Relaxed structures: PdBrCl

In PdBrCl, every Pd atom was replaced by Ni, Cu or Pt. Each began in the structure of PdBrCl, and the atoms and the lattice relaxed within its symmetry.

NiBrCl (Cc), relaxed in rev-vdW-DF2 (VASP):
{"group": "Cc", "cell": {"a": 12.132, "b": 3.925, "c": 6.013, "beta": 100.33}, "sites": [["Br", "4a", 0.1307, 0.3205, 0.2974], ["Cl", "4a", 0.3733, 0.1562, 0.704], ["Ni", "4a", 0.496, 0.0005, 0.9987]]}

NiBrCl (Cc), held on the lattice of PdBrCl, relaxed in rev-vdW-DF2 (VASP):
{"group": "Cc", "cell": {"a": 12.371, "b": 3.863, "c": 6.465, "beta": 101.9}, "sites": [["Br", "4a", 0.372, 0.1181, 0.1992], ["Cl", "4a", 0.1241, 0.4093, 0.7993], ["Ni", "4a", 0.0039, 0.4992, 0.5015]]}
